Relaxed structures: CsTaP2O8

In CsTaP2O8, one O atom in 24 (site 2 of 3) was replaced by N, F or Cl. All runs used one cell of 36 atoms, in which the atoms and the lattice relaxed.

CsTaP2O8 (C2/m), relaxed in r2SCAN:
{"group": "C2/m", "cell": {"a": 8.735, "b": 5.247, "c": 8.881, "beta": 93.4}, "sites": [["Cs", "2a", 0, 0, 0], ["O", "4i", 0.178, 0.5, 0.147], ["O", "4i", 0.2114, 0, 0.5812], ["O", "8j", 0.0485, 0.2636, 0.3521], ["P", "4i", 0.1436, 0.5, 0.3079], ["Ta", "2c", 0, 0, 0.5]]}

N substituting for O (site 2 of 3) in CsTaP2O8 (C2/m), 1 in 24, spin-polarized, relaxed in r2SCAN:
36
Lattice="-8.7244 0 -0.0009 0.5076 0 -8.9318 4.3622 -7.8829 0.0005" pbc="T T T"
Cs 0.537 -5.253 -8.914
Cs -3.825 -2.63 -8.915
Cs 0.45 0 -8.907
O -2.364 -5.239 -7.606
O -6.726 -2.644 -7.606
O -2.397 0 -7.59
P -2.754 -5.254 -6.182
P 1.608 -2.629 -6.181
P -2.762 0 -6.16
O 0.747 -6.644 -5.756
O -3.611 -6.494 -5.8
O -3.611 -4.013 -5.785
O 0.752 -3.87 -5.785
O 0.751 -1.389 -5.799
O -3.615 -1.239 -5.757
O -1.552 -5.249 -5.192
O -5.914 -2.634 -5.192
O -1.545 0 -5.193
Ta 0.252 -5.241 -4.471
Ta -4.11 -2.642 -4.471
Ta -8.457 0 -4.482
O -6.65 0 -3.796
O 2.052 -5.261 -3.741
O -2.31 -2.622 -3.741
O -4.6 -6.5 -3.17
O -4.608 -4.021 -3.16
O -0.246 -3.862 -3.159
O -0.237 -1.383 -3.169
O -0.277 -6.617 -3.142
O -4.639 -1.266 -3.143
P -5.456 -5.266 -2.766
P -1.094 -2.617 -2.766
P -5.456 0 -2.775
O 2.891 -5.27 -1.337
O -1.472 -2.613 -1.338
N -5.824 0 -1.232

N substituting for O (site 2 of 3) in CsTaP2O8 (C2/m), 1 in 24, spin-polarized, relaxed in PBEsol:
36
Lattice="-8.7958 0 -0.0501 0.4614 0 -8.883 4.3979 -7.8871 0.025" pbc="T T T"
Cs 0.489 -5.273 -8.866
Cs -3.909 -2.614 -8.891
Cs 0.419 0 -8.862
O -6.818 -2.654 -7.656
O -2.42 -5.233 -7.631
O -2.459 0 -7.613
P -2.78 -5.255 -6.19
P 1.618 -2.632 -6.165
P -2.791 0 -6.165
O -3.632 -6.503 -5.793
O -3.635 -4.013 -5.768
O 0.766 -1.385 -5.768
O 0.759 -6.644 -5.713
O 0.763 -3.875 -5.743
O -3.639 -1.243 -5.738
O -1.551 -5.252 -5.222
O -5.948 -2.635 -5.247
O -1.544 0 -5.225
Ta -4.169 -2.646 -4.469
Ta -8.55 0 -4.51
Ta 0.228 -5.242 -4.444
O -6.768 0 -3.768
O 2.004 -5.263 -3.661
O -2.394 -2.624 -3.686
O -4.694 -6.506 -3.19
O -4.706 -4.018 -3.17
O -0.296 -1.381 -3.165
O -4.736 -1.272 -3.155
O -0.338 -6.615 -3.13
O -0.309 -3.869 -3.145
P -5.548 -5.271 -2.759
P -5.548 0 -2.766
P -1.15 -2.616 -2.734
O 2.902 -5.281 -1.265
O -1.496 -2.606 -1.29
N -5.879 0 -1.209

F substituting for O (site 2 of 3) in CsTaP2O8 (C2/m), 1 in 24, spin-polarized, relaxed in r2SCAN:
36
Lattice="-8.8172 0 0.0073 0.5138 0 -8.7225 4.4086 -7.9609 -0.0036" pbc="T T T"
Cs 0.596 -5.152 -8.686
Cs -3.813 -2.809 -8.682
Cs 0.319 0 -8.676
O -2.363 -5.377 -7.474
O -6.772 -2.584 -7.471
O -2.513 0 -7.524
P -2.847 0 -6.081
P -2.752 -5.337 -6.045
P 1.657 -2.624 -6.049
O 0.759 -6.712 -5.658
O -3.6 -4.078 -5.703
O 0.808 -3.883 -5.706
O -3.65 -1.249 -5.654
O -3.608 -6.57 -5.639
O 0.8 -1.391 -5.642
O -1.56 0 -5.172
O -1.544 -5.309 -5.066
O -5.952 -2.652 -5.062
Ta 0.281 -5.253 -4.382
Ta -4.128 -2.708 -4.378
Ta 0.179 0 -4.386
O 2.065 -5.309 -3.621
O -2.344 -2.652 -3.617
O -6.775 0 -3.576
O -0.295 -1.376 -3.052
O -0.266 -6.692 -2.988
O -4.704 -6.584 -3.048
O -4.661 -4.091 -3.044
O -0.253 -3.87 -3.048
O -4.675 -1.269 -2.985
P -5.474 0 -2.821
P -5.522 -5.318 -2.657
P -1.113 -2.642 -2.66
F -5.875 0 -1.307
O 2.925 -5.323 -1.229
O -1.484 -2.638 -1.226

F substituting for O (site 2 of 3) in CsTaP2O8 (C2/m), 1 in 24, spin-polarized, relaxed in PBEsol:
36
Lattice="-8.912 0 -0.0456 0.4671 0 -8.6692 4.456 -7.96 0.0228" pbc="T T T"
Cs -3.888 -2.837 -8.654
Cs 0.568 -5.123 -8.632
Cs 0.223 0 -8.618
O -2.439 -5.359 -7.505
O -6.895 -2.601 -7.528
O -2.599 0 -7.545
P -2.782 -5.335 -6.055
P -2.875 0 -6.08
P 1.674 -2.625 -6.032
O -3.623 -4.069 -5.675
O 0.833 -3.891 -5.652
O 0.786 -6.705 -5.6
O -3.625 -6.572 -5.625
O 0.831 -1.388 -5.602
O -3.67 -1.255 -5.623
O -1.554 0 -5.218
O -1.533 -5.305 -5.116
O -5.989 -2.655 -5.138
Ta 0.258 -5.252 -4.353
Ta -4.198 -2.708 -4.376
Ta 0.162 0 -4.363
O 2.007 -5.298 -3.518
O -2.449 -2.662 -3.541
O -6.925 0 -3.527
O -4.827 -6.582 -3.073
O -4.783 -4.077 -3.064
O -0.371 -1.378 -3.05
O -0.337 -6.684 -2.988
O -0.327 -3.883 -3.041
O -4.793 -1.276 -3.011
P -5.589 0 -2.821
P -5.633 -5.315 -2.649
P -1.177 -2.645 -2.626
F -5.931 0 -1.287
O -1.5 -2.642 -1.171
O 2.956 -5.318 -1.148

Cl substituting for O (site 2 of 3) in CsTaP2O8 (C2/m), 1 in 24, spin-polarized, relaxed in r2SCAN:
36
Lattice="-8.8352 0 0.0549 0.5647 0 -8.8437 4.4176 -7.9693 -0.0275" pbc="T T T"
Cs 0.727 -5.053 -8.811
Cs -3.691 -2.916 -8.783
Cs 0.156 0 -8.755
O -2.548 0 -7.587
O -2.334 -5.388 -7.524
O -6.751 -2.581 -7.497
P -2.728 -5.346 -6.097
P 1.69 -2.623 -6.124
P -2.844 0 -6.135
O -3.577 -4.083 -5.758
O 0.841 -3.886 -5.785
O 0.784 -6.717 -5.723
O -3.592 -6.573 -5.692
O 0.826 -1.396 -5.719
O -3.634 -1.252 -5.696
O -1.532 0 -5.259
O -1.52 -5.312 -5.116
O -5.938 -2.657 -5.089
Ta 0.312 -5.253 -4.455
Ta 0.208 0 -4.464
Ta -4.105 -2.716 -4.428
O 2.102 -5.31 -3.703
O -2.316 -2.659 -3.676
O -6.74 0 -3.654
O -0.227 -6.703 -3.069
O -4.685 -6.597 -3.099
O -4.63 -4.102 -3.09
O -0.213 -3.867 -3.117
O -0.267 -1.373 -3.126
O -4.644 -1.267 -3.042
P -5.45 0 -2.874
P -5.494 -5.327 -2.701
P -1.077 -2.642 -2.729
O 2.975 -5.331 -1.319
O -1.443 -2.638 -1.291
Cl -5.98 0 -0.915

Cl substituting for O (site 2 of 3) in CsTaP2O8 (C2/m), 1 in 24, spin-polarized, relaxed in PBEsol:
36
Lattice="-8.937 0 -0.0279 0.4888 0 -8.7766 4.4685 -7.9644 0.0139" pbc="T T T"
Cs -3.82 -2.93 -8.762
Cs 0.649 -5.034 -8.749
Cs 0.071 0 -8.703
O -2.423 -5.356 -7.56
O -6.892 -2.608 -7.574
O -2.645 0 -7.61
P -2.769 -5.337 -6.112
P 1.699 -2.627 -6.098
P -2.879 0 -6.138
O 0.808 -6.708 -5.651
O -3.619 -6.571 -5.687
O -3.611 -4.071 -5.728
O 0.858 -3.893 -5.714
O 0.85 -1.393 -5.673
O -3.661 -1.257 -5.665
O -1.533 0 -5.315
O -1.519 -5.308 -5.174
O -5.988 -2.656 -5.188
Ta 0.273 -5.252 -4.417
Ta -4.195 -2.712 -4.431
Ta 0.178 0 -4.439
O 2.02 -5.295 -3.572
O -2.449 -2.67 -3.586
O -6.919 0 -3.612
O -0.322 -6.69 -3.061
O -4.834 -6.589 -3.145
O -4.783 -4.084 -3.121
O -0.315 -3.881 -3.107
O -0.366 -1.376 -3.131
O -4.791 -1.274 -3.075
P -5.595 0 -2.877
P -5.633 -5.322 -2.706
P -1.164 -2.643 -2.692
O 2.995 -5.331 -1.218
O -1.473 -2.634 -1.232
Cl -6.042 0 -0.897
